Magnetic moments of Lu2MnAg5B2 (P4/mbm)

The starting structure is that of Sc2Ir5CuB2 (P4/mbm), with Cu replaced by Mn, Ir replaced by Ag, and Sc replaced by Lu.

VASP relaxed the atoms and the lattice in PBE, with PBE PAW potentials (B, Mn_pv, Ag, Lu_3), a 520 eV cutoff, Gaussian smearing of 0.1 eV and 3×3×8 k-points along the computed cell's own vectors. The spins are collinear and spin–orbit coupling is left out, so no moment has an orbital part. An atom's moment is the part within a sphere round it, so the atoms' moments needn't add up to the cell's. In a test, such moments on V to Ni lay typically 0.2 to 0.4 μB from measured ordered moments. In a test, a search of spin orders like the one below ended with antiparallel spins for three in four known antiferromagnets, and with parallel ones for seven in eight ferromagnets.

Computing times, on virtual CPUs of a shared Intel Xeon server
Method | k-points | Work | Runs | Total CPU time
PBE (VASP) | 3×3×8 | 1 cell of 20 atoms, relaxed | 6 | 2.9 h
A total includes any relaxation, mostly from another method's geometry, and further runs for band edges, spin states, other properties or references, whose cells and meshes can differ.

The atoms moved far, or the cell changed much in shape, as it relaxed. So its bonds may not be those of the starting structure. The PBE formation energy is against the pure elements, each relaxed by the same method, and has no fitted corrections. In a test on known compounds, such values lay typically 0.05 eV per atom from measured enthalpies, and over 0.18 in one case of ten.

The crystal is tetragonal, P4/mbm (No. 127), with a = 9.387 Å, c = 3.778 Å. These and the sites are of the conventional cell, and the computed one has 20 atoms.

Element | Site | Position | Spin moment in PBE (μB)
B | 4g | 0.3857, 0.1143, 0 | −0.02
Mn | 2a | 0, 0, 0 | 3.84
Ag | 8j | 0.2096, 0.0623, 1/2 | −0.01
Ag | 2c | 0, 1/2, 1/2 | 0.00
Lu | 4g | 0.1799, 0.3201, 0 | −0.04

Property | Method and value
Net spin moment of the 20-atom cell | PBE gives 7.54 μB
Formation energy | PBE gives 0.203 eV/atom
Volume | PBE gives 16.65 Å³ per atom

In PBE the state given has parallel spins, and no gap or one of under 0.1 eV. Its spins started with sizes of 4 μB on Mn. The crystal was first relaxed from a start with parallel spins, and one other pattern of signs was then tried at that geometry. The first state is the one given. The other had antiparallel spins that cancel, and lay 36 meV per atom of Mn above it. An order that wasn't tried may lie lower. The relaxation kept the symmetry of the atoms and their starting spins. Any distortions of under 0.02 Å were then averaged out.

As the formation energy is positive, the crystal is unstable against its elements in this method.